Crystal record: EuNi9Ge4 (I4/mcm)

The starting structure is Materials Project mp-1193573.

Method
VASP relaxed the atoms and the lattice in PBE+U, with PBE PAW potentials (Ni_pv, Ge_d, Eu), a 520 eV cutoff, Gaussian smearing of 0.1 eV, U = 6 eV on Eu f and 5×5×5 k-points along the computed cell's own vectors. The spins are collinear and spin–orbit coupling is left out, so no moment has an orbital part. An atom's moment is the part within a sphere round it, so the atoms' moments needn't add up to the cell's. In a test, a search of spin orders like the one below ended with antiparallel spins for three in four known antiferromagnets, and with parallel ones for seven in eight ferromagnets.

Computing times, on virtual CPUs of a shared server
Method | k-points | Work | Runs | Total CPU time
PBE+U (VASP) | 5×5×5 | 1 cell of 28 atoms, relaxed | 4 | 68 h
A total includes any relaxation, mostly from another method's geometry, and further runs for band edges, spin states, other properties or references, whose cells and meshes can differ.

The PBE+U formation energy is against the pure elements, each relaxed by the same method, and has no fitted corrections. In a test on known compounds, such values lay typically 0.05 eV per atom from measured enthalpies, and over 0.18 in one case of ten. It doesn't show whether the crystal is stable against other compounds.

Results
Net spin moment of the 28-atom cell: PBE+U gives 14.08 μB
Formation energy: PBE+U gives −0.352 eV/atom
Volume: PBE+U gives 13.40 Å³ per atom

In PBE+U the state given has parallel spins, and no gap or one of under 0.1 eV. Its spins started with sizes of 1.5 μB on Ni and 7 μB on Eu. The crystal was first relaxed from a start with the spin of Eu opposed to those of the 3d metals, and two other patterns of signs were then tried at that geometry. The first state is the one given. The nearest other had antiparallel spins that cancel, and lay within 1 meV per atom of Eu of it, above or below. So small a difference leaves the true order open. The relaxation kept the symmetry of the atoms and their starting spins. Any distortions of under 0.02 Å were then averaged out.

Structure
The crystal is tetragonal, I4/mcm (No. 140), with a = 7.972 Å, c = 11.810 Å. These and the sites are of the conventional cell, and the computed one has 28 atoms.

Element | Site | Position | Spin moment in PBE+U (μB)
Ni | 16k | 0.2040, 0.0680, 0 | −0.01
Ni | 16l | 0.3767, 0.1233, 0.1806 | 0.00
Ni | 4d | 0, 1/2, 0 | 0.02
Ge | 16l | 0.1739, 0.3261, 0.1225 | 0.00
Eu | 4a | 0, 0, 1/4 | 6.69